Relaxed structures: TiZnTe4

One point defect at a time was put into TiZnTe4: Ti vacancy; Zn vacancy; Te vacancy (4-fold site). The perfect cell has 24 atoms. Its lattice was held, and the atoms relaxed.

A neutral Ti vacancy in TiZnTe4 (P2/m), 24-atom cell, relaxed in PBEsol:
{"group": "C2/m", "cell": {"a": 11.612, "b": 15.268, "c": 8.824, "beta": 123.68}, "sites": [["Te", "4i", 0.0407, 0, 0.8341], ["Te", "4i", 0.0626, 0.5, 0.9055], ["Te", "8j", 0.055, 0.2661, 0.8374], ["Te", "8j", 0.2021, 0.1222, 0.5795], ["Te", "8j", 0.2049, 0.3618, 0.681], ["Ti", "2c", 0, 0, 0.5], ["Ti", "4h", 0, 0.243, 0.5], ["Zn", "8j", 0.2258, 0.1239, 0.9173]]}

A neutral Zn vacancy in TiZnTe4 (P2/m), 24-atom cell, relaxed in PBEsol:
{"group": "C2/m", "cell": {"a": 11.612, "b": 15.268, "c": 8.824, "beta": 123.68}, "sites": [["Te", "4i", 0.0365, 0, 0.37], ["Te", "4i", 0.0451, 0.5, 0.3752], ["Te", "8j", 0.0426, 0.2515, 0.3732], ["Te", "8j", 0.1946, 0.3705, 0.1621], ["Te", "8j", 0.1949, 0.1138, 0.1647], ["Ti", "8j", 0.2462, 0.1247, 0.4941], ["Zn", "2b", 0, 0.5, 0], ["Zn", "4g", 0, 0.2412, 0]]}

A neutral Te vacancy (4-fold site) in TiZnTe4 (P2/m), 24-atom cell, relaxed in PBEsol:
23
Lattice="-6.0471 3.6025 5.3217 3.6099 6.7355 -5.7958 -4.2043 -6.3814 -5.7958" pbc="T T T"
Te -2.435 -0.626 -7.299
Te -0.609 2.439 -7.299
Zn -2.388 -2.992 -5.934
Zn 1.494 3.524 -5.934
Ti -4.503 0.116 -5.774
Ti -2.246 3.905 -5.774
Zn -0.344 0.205 -5.729
Te -6.46 1.734 -5.018
Te -4.601 4.855 -5.018
Te -2.61 1.555 -4.402
Te -4.459 -1.96 -4.159
Te -0.4 4.854 -4.159
Te -3.956 2.357 -1.951
Te -5.902 -0.84 -1.816
Te -2.072 5.589 -1.816
Te -1.988 -1.027 -1.619
Te -0.043 2.237 -1.619
Ti -3.901 0.227 -0.196
Ti -2.057 3.323 -0.196
Zn -0.533 0.318 0.219
Te -6.252 1.384 0.71
Te -4.194 4.839 0.71
Te -2.496 1.487 1.741
